Relaxed structures: HfV2P

Superlattices of HfV2P and HfV2As were built with (001) interfaces. Each has n planes of P and then n of As, and n was varied. Indices refer to the conventional cell of the ordered crystal (Cmcm). Each stands free: its atoms and lattice relaxed, so the two kinds of layer share one in-plane lattice. The two pure crystals are given unstrained, in the same structure.

HfV2P (Cmcm), relaxed in PBEsol (Quantum ESPRESSO):
{"group": "Cmcm", "cell": {"a": 3.331, "b": 9.473, "c": 7.366}, "sites": [["Hf", "4c", 0, 0.0399, 0.75], ["P", "4c", 0, 0.2442, 0.25], ["V", "8f", 0, 0.3449, 0.5521]]}

Hf2V4AsP (Amm2), 1 + 1 superlattice, relaxed in PBEsol (Quantum ESPRESSO):
{"group": "Amm2", "cell": {"a": 7.479, "b": 3.36, "c": 9.567}, "sites": [["As", "2a", 0, 0, 0.7547], ["Hf", "2a", 0, 0, 0.0371], ["Hf", "2b", 0.5, 0, 0.9603], ["P", "2b", 0.5, 0, 0.2446], ["V", "4c", 0.206, 0, 0.3476], ["V", "4c", 0.3083, 0, 0.6541]]}

Hf2V4AsP (C2/m), 2 + 2 superlattice, relaxed in PBEsol (Quantum ESPRESSO):
{"group": "C2/m", "cell": {"a": 9.569, "b": 3.358, "c": 14.959, "beta": 90.05}, "sites": [["As", "4i", 0.2447, 0, 0.1274], ["Hf", "4i", 0.0375, 0, 0.8722], ["Hf", "4i", 0.0392, 0, 0.3776], ["P", "4i", 0.2452, 0, 0.6224], ["V", "4i", 0.1497, 0.5, 0.0252], ["V", "4i", 0.152, 0.5, 0.2306], ["V", "4i", 0.1545, 0.5, 0.7183], ["V", "4i", 0.1558, 0.5, 0.526]]}

HfV2As (Cmcm), relaxed in PBEsol (Quantum ESPRESSO):
{"group": "Cmcm", "cell": {"a": 3.391, "b": 9.653, "c": 7.583}, "sites": [["As", "4c", 0, 0.2452, 0.25], ["Hf", "4c", 0, 0.0371, 0.75], ["V", "8f", 0, 0.3497, 0.5504]]}
